Relaxed structures: GaB4P5

In GaB4P5, one P atom in 15 (site 3 of 5) was replaced by Si, Se or Te. All runs used one cell of 30 atoms, in which the atoms and the lattice relaxed.

Si substituting for P (site 3 of 5) in GaB4P5 (Cm), 1 in 15, relaxed in PBE (VASP):
30
Lattice="2.689 -4.934 4.8815 -2.689 -4.934 -4.8815 8.2599 0 -0.0033" pbc="T T T"
P -0.861 -4.928 -4.628
P 1.996 -4.945 -3.181
B 0.014 -4.931 -2.876
B 5.694 -6.579 -1.972
B 5.664 -3.292 -2.003
P -0.591 -6.579 -1.882
P -0.596 -3.3 -1.894
Ga 2.803 -8.215 -1.033
P 5.106 -8.216 -1.033
Ga 2.803 -4.942 -1.033
P 5.106 -4.942 -1.033
Ga 2.78 -1.645 -1.038
P 5.076 -1.645 -1.045
B 8.157 -9.825 0.035
B 8.157 -3.332 0.035
B 8.157 -6.579 0.077
P 1.84 -6.579 0.278
P 1.828 -3.295 0.253
B 5.504 -8.236 0.897
B 5.504 -4.922 0.897
B 5.459 -1.645 0.885
P 7.518 -8.226 1.021
P 7.518 -4.931 1.021
Si 7.517 -1.645 1.031
P 4.697 -6.579 1.692
P 4.685 -3.278 1.7
B 2.717 -6.579 2.025
B 2.703 -3.293 2.005
B 8.353 -4.932 2.879
P 2.093 -4.923 2.987

Se substituting for P (site 3 of 5) in GaB4P5 (Cm), 1 in 15, relaxed in PBE (VASP):
30
Lattice="2.7083 -5.0209 4.8702 -2.7083 -5.0209 -4.8702 8.2599 0 0.0295" pbc="T T T"
P -0.838 -5.01 -4.636
P 1.978 -5.015 -3.151
B 0.006 -5.016 -2.859
B 5.657 -3.349 -1.971
P -0.568 -6.694 -1.885
P -0.604 -3.354 -1.908
B 5.728 -6.694 -1.833
P 5.056 -1.674 -1.055
P 5.09 -8.375 -1.004
Ga 2.779 -8.345 -0.992
Ga 2.779 -5.044 -0.992
P 5.09 -5.014 -1.004
Ga 2.748 -1.674 -1.002
B 8.198 -9.917 0.045
B 8.198 -3.471 0.045
B 8.165 -6.694 0.115
P 1.87 -3.358 0.234
P 1.859 -6.694 0.267
B 5.507 -8.375 0.92
B 5.507 -5.014 0.92
B 5.332 -1.674 0.873
P 7.518 -8.352 1.048
P 7.518 -5.037 1.048
Se 7.506 -1.674 1.053
P 4.708 -6.694 1.703
P 4.686 -3.353 1.719
B 2.729 -6.694 2.026
B 2.714 -3.352 2.011
B 8.366 -5.019 2.899
P 2.104 -5.014 2.962

Te substituting for P (site 3 of 5) in GaB4P5 (Cm), 1 in 15, relaxed in PBE (VASP):
30
Lattice="2.7286 -5.0326 4.9113 -2.7286 -5.0326 -4.9113 8.3113 0 0.0355" pbc="T T T"
P -0.823 -5.004 -4.698
P 1.961 -5.026 -3.162
B -0.013 -5.023 -2.897
B 5.692 -3.361 -1.978
P -0.554 -6.71 -1.886
P -0.612 -3.374 -1.939
B 5.807 -6.71 -1.761
P 5.051 -1.678 -1.071
P 5.13 -8.4 -0.978
Ga 2.809 -8.339 -1.003
Ga 2.809 -5.081 -1.003
P 5.13 -5.02 -0.978
Ga 2.74 -1.678 -1.029
B 8.282 -9.878 0.005
B 8.282 -3.542 0.005
B 8.229 -6.71 0.132
P 1.906 -3.383 0.213
P 1.872 -6.71 0.286
B 5.543 -8.406 0.944
B 5.543 -5.014 0.944
B 5.273 -1.678 0.87
P 7.572 -8.358 1.062
P 7.572 -5.063 1.062
Te 7.55 -1.678 1.082
P 4.732 -6.71 1.717
P 4.69 -3.362 1.749
B 2.748 -6.71 2.043
B 2.716 -3.365 2.015
B 8.421 -5.027 2.933
P 2.116 -5.014 2.972
